Relaxed structures: InP

A uniaxial stress strained InP along [0001]. Positive strain is tensile. The atoms and the rest of the lattice relaxed, so that the only stress is the imposed one.

InP (P63mc), -1% uniaxial strain along [0001], relaxed in r2SCAN:
{"group": "P6_3mc", "cell": {"a": 4.178, "c": 6.776}, "sites": [["In", "2b", "1/3", "2/3", 0.9992], ["P", "2b", "1/3", "2/3", 0.3758]]}

InP (P63mc), +1% uniaxial strain along [0001], relaxed in r2SCAN:
{"group": "P6_3mc", "cell": {"a": 4.16, "c": 6.913}, "sites": [["In", "2b", "1/3", "2/3", 0.0012], ["P", "2b", "1/3", "2/3", 0.3738]]}

InP (P63mc), +2% uniaxial strain along [0001], relaxed in r2SCAN:
{"group": "P6_3mc", "cell": {"a": 4.152, "c": 6.982}, "sites": [["In", "2b", "1/3", "2/3", 0.002], ["P", "2b", "1/3", "2/3", 0.373]]}

InP (P63mc), +2% uniaxial strain along [0001], other dimensions held, relaxed in r2SCAN:
{"group": "P6_3mc", "cell": {"a": 4.169, "c": 6.982}, "sites": [["In", "2b", "1/3", "2/3", 0.0017], ["P", "2b", "1/3", "2/3", 0.3733]]}
